Relaxed structures: TaN

Films of TaN with (11-20) faces were cut to different thicknesses. Each has the bulk's composition, and bare surfaces. The in-plane lattice was held at the bulk's, and all atoms relaxed.

The (11-20) surface of TaN (P-6m2), 5.8 Å film, relaxed in PBEsol (Quantum ESPRESSO):
8
Lattice="2.8702 0 0 0 5.0644 0 0 0 17.385" pbc="T T F"
Ta 1.435 2.649 6.603
N 0 4.103 6.661
Ta 1.435 0.004 7.925
N 0 1.684 7.921
Ta 1.435 2.536 9.46
N 0 4.216 9.464
N 0 1.571 10.724
Ta 1.435 0.117 10.782
